Relaxed structures: WMoSeTe3

In WMoSeTe3, a fraction x of the W atoms was replaced by Zr. Every composition used one cell of 12 atoms with 2 of these sites, and the atoms and the lattice relaxed.

WMoSeTe3 (Pm), relaxed in rev-vdW-DF2 (VASP):
{"group": "Pm", "cell": {"a": 6.014, "b": 3.476, "c": 13.947, "beta": 90.01}, "sites": [["Mo", "1a", 0.3262, 0, 0.2471], ["Mo", "1b", 0.8379, 0.5, 0.2466], ["Se", "1b", 0.1662, 0.5, 0.131], ["Se", "1b", 0.8336, 0.5, 0.6305], ["Te", "1a", 0.3347, 0, 0.8779], ["Te", "1a", 0.3358, 0, 0.6159], ["Te", "1a", 0.6642, 0, 0.1162], ["Te", "1a", 0.6657, 0, 0.3773], ["Te", "1b", 0.1653, 0.5, 0.3812], ["Te", "1b", 0.8346, 0.5, 0.8822], ["W", "1a", 0.6746, 0, 0.7474], ["W", "1b", 0.1612, 0.5, 0.7468]]}
